Computed properties of MgSc3Ni2 (P4/mmm)

The starting structure is a calculated one from the Open Quantum Materials Database.

How was it computed?
Our DFT code relaxed the cell in r2SCAN, with our DFT code's soft PAW datasets, plane waves to 500 eV, Gaussian smearing of 0.1 eV. That geometry also served for the hybrid HSE06 (our DFT code). A copy was also relaxed with PBEsol (our DFT code) and the machine-learned potential SevenNet-l3i5.

Computing times, on virtual CPUs of a shared AMD EPYC server
Method | k-points | One run
r2SCAN (our DFT code) | 11×11×3 | 30 s on 1 CPU
r2SCAN (VASP) | 11×11×3 | not given
PBEsol (our DFT code) | 11×11×3 | 21 s on 1 CPU
TASK (VASP) | 11×11×3 | not given
r2SCAN+rVV10 (our DFT code) | 11×11×3 | 25 s on 1 CPU
HSE06 (our DFT code) | 10×10×3 | 51 s on 4 CPUs
SevenNet-l3i5 | n/a | under 1 s on 1 CPU
One run is the wall time to compute the 6-atom cell from scratch, at fixed geometry with those k-points, plus any analysis of its bands, orbitals and charges, which differs between methods.

The properties listed below are for a state with no moment on Ni. HSE06 tends to make a metal's bands too wide and its moments too large, so a GGA is often nearer to measurement. The density of states is a broadened average over interpolated bands, and can be 20% or more from the value at the Fermi level itself.

Where are the atoms?
The crystal is tetragonal (P4/mmm). Its primitive cell in extended XYZ format, in Å:
6
Lattice="3.1668 0 0 0 3.1668 0 0 0 10.9244" pbc="T T T"
Mg 1.583 1.583 5.462
Sc 0 0 0
Sc 0 0 3.095
Sc 0 0 7.829
Ni 1.583 1.583 1.601
Ni 1.583 1.583 9.323

What is known of its stability?
At 0 K, PBEsol finds no imaginary vibration at the zone centre, though SevenNet-l3i5 finds it unstable, with imaginary vibration in a supercell of 24 atoms (down to 37i cm⁻¹).

What does the calculation predict?
Property | r2SCAN | HSE06 | PBEsol | SevenNet-l3i5
Formation energy (eV/atom) | −0.353 | n/a | −0.354 | −0.369
Volume per atom (Å³) | 18.26 | n/a | 17.83 | 18.63
Bulk modulus (GPa) | n/a | n/a | 73 | 68
Density of states at E_F (states/eV per atom) | 0.67 | 0.52 | 0.75 | n/a
Highest phonon at Γ (cm⁻¹) | n/a | n/a | 273 | 254

It has no band gap in r2SCAN, and the states at the Fermi level are mainly Sc d and Ni d. It has none in HSE06 either.